Crystal record: Zn3Ga2 (R-3m)

Zn3Ga2 was built from Li3Ga2 (R-3m) by replacing Li by Zn.

How was it computed?
PBEsol: plane-wave DFT, gave the structure
MACE-MPA-0: machine-learned potential, relaxed for itself

Computing times, on virtual CPUs of a shared Intel Xeon (Granite Rapids) server
Method | k-points | One run
PBEsol | 10×10×10 | 60 s on 1 CPU
r2SCAN | 10×10×10 | 67 s on 1 CPU
MACE-MPA-0 | n/a | under 1 s on 1 CPU
One run is the wall time to compute the 5-atom cell from scratch, at fixed geometry with those k-points, plus any analysis of its bands, orbitals and charges, which differs between methods.

The cell's proportions changed by 23% as it relaxed. A machine-learned potential finds that this structure, once disturbed, distorts and gains at least 57 meV per atom. The plasma energy is the unscreened one, from the bands' slopes on the Fermi surface, which was sampled on a fine grid of its own, and not on the k-mesh. It is not the plasmon's energy, which is shifted by transitions between bands. Among metals that have been measured, Drude fits to optical data mostly come within 10% of such values for simple and noble metals. They are up to about 40% lower for transition metals and their compounds, and lower still for strongly correlated ones. The mean over directions is a root mean square. The product ρλ of resistivity and mean free path follows from the Fermi surface alone, which was sampled on a fine grid of its own, and not on the k-mesh. It assumes one mean free path λ for all electrons, and gives neither ρ nor λ by itself. The smaller it is, the less resistivity a thin film's or wire's surfaces add. As a guide to real films it is rough: among metals that have been measured, fits to resistivity against thickness match it for some, and are larger for most, at times tenfold. The mean over directions is a harmonic one.

Where are the atoms?
data_Zn3Ga2
_symmetry_space_group_name_H-M 'R-3m'
_symmetry_Int_Tables_number 166
_cell_length_a 4.171
_cell_length_b 4.171
_cell_length_c 16.333
_cell_angle_alpha 90
_cell_angle_beta 90
_cell_angle_gamma 120
loop_
_atom_site_label
_atom_site_fract_x
_atom_site_fract_y
_atom_site_fract_z
Zn1 0 0 0.3866
Zn2 0 0 0
Ga1 0 0 0.2057

What is known of its stability?
At 0 K, PBEsol finds almost no stiffness against one strain. In PBEsol it is unstable against its elements.

What does the calculation predict?
Property | Method and value
Formation energy (eV/atom) | PBEsol gives 0.113, MACE-MPA-0 gives 0.072
Volume per atom (Å³) | PBEsol gives 16.41, MACE-MPA-0 gives 17.57
Drude plasma energy (mean over directions), in eV | PBEsol gives 10.25
Resistivity times mean free path, ρλ (mean over directions), in 10⁻¹⁶ Ω m² | PBEsol gives 6.82

It has no band gap in PBEsol.